Relaxed structures: Cu2MnGeSe4

In Cu2MnGeSe4, one Cu atom in 8 was replaced by Co or Ag. All runs used one cell of 32 atoms, in which the atoms and the lattice relaxed.

Cu2MnGeSe4 (I-42m), spin-polarized, relaxed in PBEsol:
{"group": "I-42m", "cell": {"a": 5.61, "c": 10.976}, "sites": [["Cu", "4d", 0, 0.5, 0.25], ["Ge", "2b", 0, 0, 0.5], ["Mn", "2a", 0, 0, 0], ["Se", "8i", 0.2465, 0.2465, 0.6313]]}

Co substituting for Cu in Cu2MnGeSe4 (I-42m), 1 in 8, spin-polarized, relaxed in PBEsol:
{"group": "I-4", "cell": {"a": 7.921, "c": 22.006}, "sites": [["Co", "2d", 0, 0.5, 0.75], ["Cu", "2a", 0, 0, 0], ["Cu", "2b", 0, 0, 0.5], ["Cu", "2c", 0, 0.5, 0.25], ["Cu", "4e", 0, 0, 0.2505], ["Cu", "4f", 0, 0.5, 0.5002], ["Ge", "8g", 0.2478, 0.7514, 0.1245], ["Mn", "8g", 0.2475, 0.2488, 0.6257], ["Se", "8g", 0.0016, 0.2541, 0.8071], ["Se", "8g", 0.0021, 0.7502, 0.5595], ["Se", "8g", 0.0027, 0.2499, 0.0594], ["Se", "8g", 0.0042, 0.2507, 0.3094]]}

Ag substituting for Cu in Cu2MnGeSe4 (I-42m), 1 in 8, spin-polarized, relaxed in PBEsol:
{"group": "I-4", "cell": {"a": 7.967, "c": 22.118}, "sites": [["Ag", "2d", 0, 0.5, 0.75], ["Cu", "2a", 0, 0, 0], ["Cu", "2b", 0, 0, 0.5], ["Cu", "2c", 0, 0.5, 0.25], ["Cu", "4e", 0, 0, 0.2524], ["Cu", "4f", 0, 0.5, 0.5025], ["Ge", "8g", 0.2458, 0.7483, 0.1236], ["Mn", "8g", 0.2461, 0.7493, 0.3768], ["Se", "8g", 0.0026, 0.234, 0.8144], ["Se", "8g", 0.0029, 0.7471, 0.0572], ["Se", "8g", 0.0045, 0.2515, 0.3097], ["Se", "8g", 0.0056, 0.7516, 0.5597]]}
